Computed properties of Ta2VSi2C5 (P3m1)

This crystal was derived from Ta2TiSi2C5 (P3m1; itself made from SiC by substitution) by replacing Ti by V.

How was it computed?
Our DFT code relaxed the cell in r2SCAN, with our DFT code's soft PAW datasets, plane waves to 500 eV, Gaussian smearing of 0.1 eV. A copy was also relaxed with the hybrid HSE06 (our DFT code) and PBEsol (our DFT code).

Computing times, on virtual CPUs of a shared Intel Xeon server
Method | k-points | One run
r2SCAN (our DFT code) | 10×10×2 | 88 s on 1 CPU
PBEsol (our DFT code) | 10×10×2 | 58 s on 1 CPU
r2SCAN+SOC (our DFT code) | 10×10×2 | 2.6 min on 2 CPUs
OFR2 (VASP) | 10×10×2 | not given
HSE06 (our DFT code) | 10×10×2 | 4.2 min on 2 CPUs
PBEsol+DMFT (w2dynamics) | 14×14×4 | not given
One run is the wall time to compute the 10-atom cell from scratch, at fixed geometry with those k-points, plus any analysis of its bands, orbitals and charges, which differs between methods. DMFT's k-points and times are for primitive cells, which can have fewer atoms, and one run covers its bands and all the iterations of its loop.

The formation energy's elemental references include diamond-cubic C. HSE06 tends to make a metal's bands too wide and its moments too large, so a GGA is often nearer to measurement. The density of states is a broadened average over interpolated bands, and can be 20% or more from the value at the Fermi level itself.

Where are the atoms?
The crystal is trigonal (P3m1). Its primitive cell in POSCAR format:
Ta2VSi2C5
1.0
0 -2.7614 1.5943
0 2.7614 1.5943
-13.5941 0 0
C Si V Ta
5 2 1 2
Direct
0 0 0.9689
0.6667 0.3333 0.3426
0.3333 0.6667 0.161
0 0 0.5255
0.3333 0.6667 0.7455
0 0 0.3854
0.6667 0.3333 0.2006
0.3333 0.6667 0.0115
0 0 0.8132
0.3333 0.6667 0.5957

What is known of its stability?
At 0 K, r2SCAN finds no imaginary vibration at the zone centre.

What does the calculation predict?
Property | Method and value
Formation energy (eV/atom) | r2SCAN gives −0.100, HSE06 gives −0.033, PBEsol gives 0.019
Volume per atom (Å³) | r2SCAN gives 11.97, HSE06 gives 11.87, PBEsol gives 11.84
Density of states at E_F (states/eV per atom) | r2SCAN gives 0.38, HSE06 gives 0.25, PBEsol gives 0.43
Highest phonon at Γ (cm⁻¹) | r2SCAN gives 799, PBEsol gives 788

It has no band gap in r2SCAN, and the states at the Fermi level are mainly Ta d and V d. It has none in HSE06 either. Dynamical mean-field theory (PBEsol+DMFT in w2dynamics; U = 4.9 eV and J = 0.64 eV on V d) describes the paramagnet at 600 K. Such results depend on U and J. The paramagnet is a Fermi liquid. It has a mass enhancement of 1.0 and no large unscreened d moment.